Crystal record: SnGeS (P4/nmm)

SnGeS was modelled from ZrGeTe (P4/nmm) by replacing Te by S, then replacing Zr by Sn.

Structure relaxed by PBE in our DFT code. Relaxed separately: the machine-learned potential MACE-MPA-0.

Computing times, on virtual CPUs of a shared Intel Xeon (Granite Rapids) server
Method | k-points | One run
PBE (our DFT code) | 12×12×6 | 2.3 min on 1 CPU
LAK (VASP) | 12×12×6 | not given
MACE-MPA-0 | n/a | under 1 s on 1 CPU
One run is the wall time to compute the 6-atom cell from scratch, at fixed geometry with those k-points, plus any analysis of its bands, orbitals and charges, which differs between methods.

A machine-learned potential finds that this structure, once disturbed, distorts and gains at least 101 meV per atom. The density of states is a broadened average over interpolated bands, and can be 20% or more from the value at the Fermi level itself. The formation energy's elemental references include the S8 molecule.

The crystal is tetragonal (P4/nmm). Its primitive cell in JSON:
{"lattice_angstrom": [[3.9168, 0.0, 0.0], [0.0, 3.9168, 0.0], [0.0, 0.0, 9.1774]], "species": ["Ge", "Ge", "Sn", "Sn", "S", "S"], "fractional": [[0.0, 0.0, 0.0], [0.5, 0.5, 0.0], [0.5, 0.0, 0.3268], [0.0, 0.5, 0.6732], [0.5, 0.0, 0.626], [0.0, 0.5, 0.374]]}

Property | PBE | MACE-MPA-0
Formation energy (eV/atom) | −0.026 | −0.045
Volume per atom (Å³) | 23.47 | 22.25
Density of states at E_F (states/eV per atom) | 0.53 | n/a
Highest phonon at Γ (cm⁻¹) | 193 | 182

It has no band gap in PBE, and the states at the Fermi level are mainly Ge p and S p.

At 0 K, PBE finds it unstable against strain.